SnTiSiN4 (Pm)

SnTiSiN4 was derived from SnGeSiN4 (Pm; itself made from Si3N4 by substitution) by replacing Ge by Ti.

Method
We optimised the atoms and lattice with plane-wave PBEsol in GPAW, keeping the symmetry.

Computing times, on virtual CPUs of a shared server
Method | k-points | One run
PBEsol (GPAW) | 4×8×4 | 4.8 min on 8 CPUs
One run is the wall time to compute the 14-atom cell from scratch, at fixed geometry with those k-points, plus any analysis of its bands, orbitals and charges, which differs between methods.

In PBEsol, the valence edge lies off the points of symmetry and was only roughly located, which at times puts the hole mass 10% or more off.

Structure
The crystal is monoclinic (Pm). Its primitive cell in extended XYZ format, in Å:
14
Lattice="0 3.7054 7.3171 3.1809 0 0 0 4.4583 -7.1923" pbc="T T T"
N 0 4.141 -2.155
N 1.59 3.721 2.582
N 0 6.405 2.685
N 1.59 5.404 -5.032
N 1.59 5.789 -0.171
N 0 2.566 0.045
N 1.59 1.588 -2.179
N 0 2.889 4.8
Si 0 2.424 -1.714
Si 1.59 3.691 4.344
Ti 1.59 2.499 1.121
Ti 0 5.788 -1.188
Sn 0 4.635 -4.118
Sn 1.59 5.606 1.855

Ti has 4 N at 1.87 to 1.97 Å; Si has 4 N at 1.76 to 1.86 Å; Sn has 4 N at 1.96 to 2.03 Å.

Properties
Band gap (eV): PBEsol gives 1.90
Formation energy (eV/atom): PBEsol gives −0.627
Volume per atom (Å³): PBEsol gives 13.47
Harmonic-mean hole mass (m_e): PBEsol gives 1.83

In PBEsol the gap is indirect; the valence edge is mainly N p. The machine-learned potential MACE-MPA-0 has no result, as it relaxes the crystal to another structure.